Crystal record: AuTlTe2 (I-4m2)

This crystal was modelled from AgTlTe2 (I-4m2) by replacing Ag by Au.

Our DFT code relaxed the cell in r2SCAN, with our DFT code's soft PAW datasets, plane waves to 500 eV, Gaussian smearing of 0.1 eV. That geometry also served for PBE+SOC (our DFT code). A copy was also relaxed with PBEsol (VASP) and the machine-learned potential PET-MAD-S 1.6.

Computing times, on virtual CPUs of a shared Intel Xeon (Granite Rapids) server
Method | k-points | One run
r2SCAN (our DFT code) | 11×11×11 | 4.2 min on 1 CPU
r2SCAN (VASP) | 11×11×11 | not given
PBEsol (VASP) | 11×11×11 | not given
PBE+SOC (our DFT code) | 11×11×11 | 2.9 min on 2 CPUs
r2SCAN+rVV10 (VASP) | 11×11×11 | not given
PET-MAD-S 1.6 | n/a | under 1 s on 1 CPU
One run is the wall time to compute the 4-atom cell from scratch, at fixed geometry with those k-points, plus any analysis of its bands, orbitals and charges, which differs between methods.

The cell's proportions changed by 28% as it relaxed. The density of states is a broadened average over interpolated bands, and can be 20% or more from the value at the Fermi level itself. The Fermi velocity is from interpolated bands, which at times puts it 10 to 20% too low.

Property | r2SCAN | PBEsol | PBE+SOC | PET-MAD-S 1.6
Formation energy (eV/atom) | −0.033 | 0.003 | n/a | −0.033
Volume per atom (Å³) | 30.62 | 28.57 | n/a | 30.93
Density of states at E_F (states/eV per atom) | 0.58 | 0.50 | 0.60 | n/a
Highest phonon at Γ (cm⁻¹) | n/a | 139 | n/a | 130
Mean Fermi velocity (10⁵ m/s) | 5.7 | 6.6 | 5.2 | n/a

It has no band gap in r2SCAN, and the states at the Fermi level are mainly Te p.

At 0 K, PBEsol finds no imaginary vibration at the zone centre, though PET-MAD-S 1.6 finds almost no stiffness against one strain.

The crystal is tetragonal (I-4m2). Its primitive cell in POSCAR format:
AuTlTe2
1.0
0 -3.8886 0
-3.8886 0 0
1.9443 -1.9443 -8.0986
Au Te Tl
1 2 1
Direct
0.75 0.75 0.5
0.3645 0.6355 0.271
0.6355 0.3645 0.729
0 0 0